Hexagonal KScTe2 from first principles

This crystal was derived from RbScTe2 (P63/mmc) by replacing Rb by K.

Our DFT code relaxed the cell in r2SCAN, with our DFT code's soft PAW datasets, plane waves to 500 eV, Gaussian smearing of 0.02 eV. A copy was also relaxed with the hybrid HSE06 (VASP), PBEsol (VASP) and the machine-learned potential MACE-MPA-0.

Computing times, on virtual CPUs of a shared AMD EPYC server
Method | k-points | One run
r2SCAN (our DFT code) | 7×7×2 | 35 s on 1 CPU
PBEsol (VASP) | 7×7×2 | not given
HSEsol (our DFT code) | 4×4×1 | 40 s on 1 CPU
HSE06 (VASP) | 4×4×1 | not given
MACE-MPA-0 | n/a | under 1 s on 1 CPU
One run is the wall time to compute the 8-atom cell from scratch, at fixed geometry with those k-points, plus any analysis of its bands, orbitals and charges, which differs between methods. Semilocal runs correct the energies, forces and stresses of HSEsol (our DFT code) and HSE06 (VASP) for a coarse k-mesh, and a single run's time leaves them out.

Spin-orbit coupling is left out of the properties listed below, though the crystal holds Te. The HSE06 k-mesh is coarse, which can put its gap about 0.05 eV off.

The crystal is hexagonal, P63/mmc (No. 194), with a = 4.297 Å, c = 16.342 Å. Its sites are Sc 2a (0, 0, 0); K 2c (1/3, 2/3, 1/4); Te 4f (2/3, 1/3, 0.0991). K has 6 Te at 3.50 Å; Sc has 6 Te at 2.96 Å.

Property | r2SCAN | HSE06 | PBEsol | MACE-MPA-0
Band gap (eV) | 1.16 | 1.62 | 0.68 | n/a
Formation energy (eV/atom) | −1.490 | −1.455 | −1.241 | −1.280
Volume per atom (Å³) | 32.66 | 32.64 | 31.42 | 33.22
Mean static permittivity | 14.2 | n/a | n/a | n/a
Bulk modulus (GPa) | n/a | n/a | 33 | 29
Harmonic-mean electron mass (m_e) | 0.676 | 0.590 | 0.588 | n/a
Harmonic-mean hole mass (m_e) | 0.35 | 0.34 | 0.30 | n/a
Mean electronic permittivity | 7.03 | n/a | n/a | n/a
Shear modulus (GPa) | n/a | n/a | 19 | 17
Debye temperature from elasticity (K) | n/a | n/a | 217 | 207
Highest TO phonon at Γ (cm⁻¹) | 248 | 255 | 247 | 228

In r2SCAN the gap is indirect; the valence edge is mainly Te p; the conduction edge is mainly Sc d.

At 0 K, r2SCAN finds no imaginary vibration at the zone centre.